Relaxed structures: Ge4AlSi27

A second Al atom was put on Si sites at different distances from the first, in Al-doped GeSi7. All runs used one cell of 32 atoms, in which the atoms and the lattice relaxed.

Ge4AlSi27 (P1), relaxed in r2SCAN:
32
Lattice="5.2699 -1.9296 6.6208 6.4378 5.816 0.0106 -7.5953 1.9363 6.6094" pbc="T T T"
Si 4.699 3.879 0.851
Si 5.275 5.817 2.067
Si 1.167 0.009 2.481
Si 1.235 3.883 2.5
Si 1.794 1.939 3.7
Si 8.2 3.883 3.706
Si 1.808 5.818 3.704
Si 4.104 1.927 4.14
Si 4.12 5.848 4.132
Si 4.643 -0.022 5.37
Si -1.773 1.948 5.397
Si 4.638 3.89 5.355
Ge 0.6 1.948 5.792
Ge 6.999 3.871 5.792
Ge 0.58 5.825 5.776
Si 1.181 -0.015 7.049
Si -5.234 1.931 7.057
Si 7.648 1.945 7.074
Si 1.194 3.898 7.054
Si 3.492 -0.038 7.418
Si 3.506 3.933 7.415
Si -2.907 1.941 7.468
Al 4.115 1.943 8.689
Si -2.316 3.876 8.69
Si 4.117 5.816 8.685
Si 0.01 0.005 9.099
Si 0.016 3.877 9.101
Si 0.601 1.939 10.337
Si 2.931 5.81 10.732
Si 2.901 1.948 10.805
Si 3.482 3.887 12.002
Ge -0.593 1.943 12.42

Ge4AlSi27 (P1), relaxed in PBEsol:
32
Lattice="5.2614 -1.9257 6.6096 6.4264 5.805 0.0115 -7.5807 1.9325 6.5965" pbc="T T T"
Si 4.693 3.872 0.852
Si 5.266 5.807 2.063
Si 1.164 0.01 2.476
Si 1.233 3.876 2.497
Si 1.793 1.934 3.692
Si 8.185 3.876 3.7
Si 1.809 5.808 3.697
Si 4.098 1.921 4.133
Si 4.117 5.84 4.125
Si 4.626 3.882 5.342
Si 4.633 -0.024 5.36
Si -1.769 1.946 5.39
Ge 0.601 1.945 5.782
Ge 6.984 3.863 5.782
Ge 0.579 5.815 5.763
Si 1.178 -0.016 7.038
Si -5.221 1.926 7.046
Si 1.193 3.893 7.043
Si 7.638 1.941 7.064
Si 3.486 -0.037 7.405
Si 3.502 3.926 7.402
Si -2.899 1.936 7.457
Al 4.109 1.94 8.673
Si -2.31 3.869 8.674
Si 4.113 5.804 8.67
Si 0.011 0.005 9.084
Si 0.017 3.869 9.086
Si 0.601 1.935 10.319
Si 2.926 5.798 10.711
Si 2.897 1.944 10.787
Si 3.474 3.882 11.98
Ge -0.591 1.939 12.4

Ge2AlSi13 (P1), close pair, spin-polarized, relaxed in r2SCAN:
32
Lattice="5.2038 -1.9522 6.6774 6.3709 5.8785 -0.0022 -7.5243 1.9516 6.6835" pbc="T T T"
Si 4.605 3.911 0.863
Si 5.187 5.847 2.083
Si 1.143 -0.025 2.51
Al 1.402 3.924 2.576
Si 8.114 3.914 3.691
Si 1.696 1.863 3.789
Si 1.713 5.976 3.797
Si 4.038 1.944 4.167
Si 4.05 5.92 4.165
Si 4.598 -0.034 5.368
Si 4.571 3.943 5.358
Si -1.762 1.947 5.484
Ge 6.938 3.933 5.779
Ge 0.604 1.937 5.911
Ge 0.575 5.913 5.899
Si 7.483 1.962 7.008
Si 1.172 -0.043 7.128
Si 1.183 3.935 7.125
Si -5.205 1.978 7.158
Si 3.512 -0.098 7.456
Si 3.528 4.015 7.463
Si -2.888 1.964 7.561
Al 3.802 1.955 8.698
Si -2.324 3.915 8.772
Si 4.075 5.903 8.761
Si 0.031 0.032 9.188
Si 0.018 3.916 9.181
Si 0.622 1.969 10.388
Si 2.901 5.853 10.819
Si 2.937 1.964 10.966
Si 3.419 3.944 12.145
Ge -0.565 1.931 12.481

Ge2AlSi13 (P1), close pair, spin-polarized, relaxed in PBEsol:
32
Lattice="5.191 -1.949 6.6602 6.3555 5.8649 -0.0035 -7.5092 1.9489 6.6691" pbc="T T T"
Si 4.586 3.901 0.862
Si 5.171 5.833 2.077
Si 1.136 -0.025 2.506
Al 1.345 3.916 2.562
Si 8.096 3.903 3.678
Si 1.689 1.862 3.778
Si 1.706 5.961 3.785
Si 4.024 1.939 4.153
Si 4.035 5.91 4.153
Si 4.552 3.934 5.338
Si 4.585 -0.035 5.35
Si -1.759 1.942 5.474
Ge 6.917 3.925 5.761
Ge 0.605 1.933 5.902
Ge 0.57 5.901 5.886
Si 7.463 1.956 6.991
Si 1.174 -0.047 7.112
Si -5.194 1.977 7.145
Si 1.184 3.928 7.111
Si 3.507 -0.096 7.437
Si 3.522 4.004 7.445
Si -2.883 1.961 7.546
Al 3.833 1.949 8.683
Si 4.068 5.89 8.738
Si -2.321 3.908 8.752
Si 0.034 0.033 9.166
Si 0.016 3.906 9.158
Si 0.628 1.966 10.361
Si 2.892 5.838 10.789
Si 2.931 1.96 10.94
Si 3.405 3.937 12.118
Ge -0.567 1.926 12.447

Ge2AlSi13 (P1), middle pair, relaxed in r2SCAN:
32
Lattice="5.3171 -1.9166 6.6738 6.4897 5.7828 0.017 -7.6468 1.9218 6.6486" pbc="T T T"
Si 4.737 3.857 0.881
Si 5.331 5.808 2.098
Si 1.182 0.008 2.5
Si 1.263 3.869 2.514
Si 1.809 1.931 3.73
Si 1.86 5.78 3.743
Si 8.247 3.861 3.77
Si 4.134 1.897 4.146
Si 4.169 5.802 4.163
Si 4.69 -0.006 5.423
Si -1.79 1.935 5.41
Si 4.691 3.841 5.378
Ge 0.583 1.919 5.814
Ge 0.592 5.801 5.804
Ge 7.05 3.845 5.858
Si 1.218 -0.003 7.109
Si -5.276 1.924 7.099
Si 7.728 1.93 7.139
Si 1.169 3.858 7.093
Si 3.471 3.869 7.364
Si 3.532 -0.007 7.457
Si -2.954 1.945 7.452
Si -2.32 3.825 8.747
Al 4.18 1.982 8.791
Al 4.189 5.731 8.801
Si 0.099 0.005 9.178
Si 0.022 3.846 9.17
Si 0.647 1.929 10.421
Si 2.942 1.972 10.891
Si 2.911 5.77 10.877
Si 3.523 3.877 12.135
Ge -0.585 1.937 12.49

Ge2AlSi13 (P1), middle pair, relaxed in PBEsol:
32
Lattice="5.3023 -1.9094 6.6474 6.4824 5.7845 0.0151 -7.6349 1.9166 6.6303" pbc="T T T"
Si 4.736 3.858 0.881
Si 5.325 5.807 2.085
Si 1.177 0.011 2.491
Si 1.262 3.871 2.502
Si 1.803 1.933 3.714
Si 1.863 5.778 3.728
Si 8.228 3.867 3.754
Si 4.124 1.899 4.13
Si 4.168 5.802 4.148
Si 4.676 -0.004 5.401
Si -1.79 1.934 5.392
Si 4.677 3.84 5.357
Ge 0.58 1.921 5.795
Ge 7.032 3.85 5.839
Ge 0.596 5.802 5.783
Si 1.214 -0.002 7.083
Si -5.265 1.918 7.082
Si 7.717 1.934 7.109
Si 1.162 3.857 7.072
Si 3.461 3.878 7.343
Si 3.524 -0.001 7.436
Si -2.947 1.945 7.435
Al 4.167 1.985 8.749
Si -2.317 3.823 8.719
Al 4.181 5.733 8.766
Si 0.096 0.011 9.147
Si 0.019 3.848 9.143
Si 0.645 1.932 10.386
Si 2.901 5.774 10.837
Si 2.936 1.979 10.851
Si 3.515 3.883 12.091
Ge -0.591 1.938 12.448

Ge2AlSi13 (P1), far pair, relaxed in r2SCAN:
32
Lattice="5.2614 -1.946 6.6205 6.4383 5.8348 -0.007 -7.6305 1.9609 6.6493" pbc="T T T"
Si 4.71 3.881 0.828
Si 5.302 5.827 1.998
Si 1.178 0.003 2.46
Si 1.23 3.887 2.493
Si 1.772 1.94 3.707
Si 8.192 3.894 3.69
Si 1.692 5.847 3.702
Si 4.098 1.924 4.147
Al 4.11 5.866 4.129
Si 4.632 -0.033 5.349
Si 4.633 3.838 5.4
Si -1.792 2.016 5.454
Ge 0.588 1.967 5.813
Ge 7.003 3.873 5.792
Ge 0.538 5.854 5.802
Si 1.158 -0.01 7.066
Si 7.644 1.938 7.069
Si -5.253 1.96 7.081
Si 1.175 3.922 7.08
Si 3.491 -0.058 7.397
Si 3.495 3.955 7.448
Si -2.932 1.992 7.504
Al 4.069 1.927 8.704
Si -2.352 3.919 8.739
Si 4.076 5.867 8.689
Si -0.027 0.015 9.117
Si -0.012 3.899 9.129
Si 0.568 1.953 10.362
Si 2.894 5.835 10.745
Si 2.875 1.967 10.835
Si 3.429 3.914 12.016
Ge -0.634 1.959 12.447

Ge2AlSi13 (P1), far pair, relaxed in PBEsol:
32
Lattice="5.2506 -1.941 6.6077 6.4278 5.8256 -0.0074 -7.6152 1.9541 6.6361" pbc="T T T"
Si 4.703 3.873 0.827
Si 5.294 5.819 1.991
Si 1.176 0.004 2.453
Si 1.224 3.881 2.488
Si 1.769 1.936 3.696
Si 8.176 3.89 3.681
Si 1.696 5.835 3.694
Si 4.089 1.921 4.137
Al 4.108 5.86 4.119
Si 4.62 -0.033 5.335
Si -1.786 2.011 5.448
Si 4.619 3.832 5.386
Ge 0.591 1.965 5.802
Ge 6.986 3.866 5.779
Ge 0.537 5.842 5.789
Si 1.152 -0.011 7.053
Si 7.632 1.937 7.057
Si -5.239 1.953 7.067
Si 1.177 3.916 7.069
Si 3.48 -0.058 7.379
Si 3.493 3.947 7.437
Si -2.924 1.987 7.494
Al 4.06 1.92 8.686
Si -2.344 3.912 8.723
Si 4.072 5.857 8.672
Si -0.027 0.014 9.101
Si -0.009 3.889 9.112
Si 0.568 1.948 10.343
Si 2.889 5.823 10.721
Si 2.871 1.962 10.816
Si 3.421 3.908 11.992
Ge -0.635 1.954 12.424
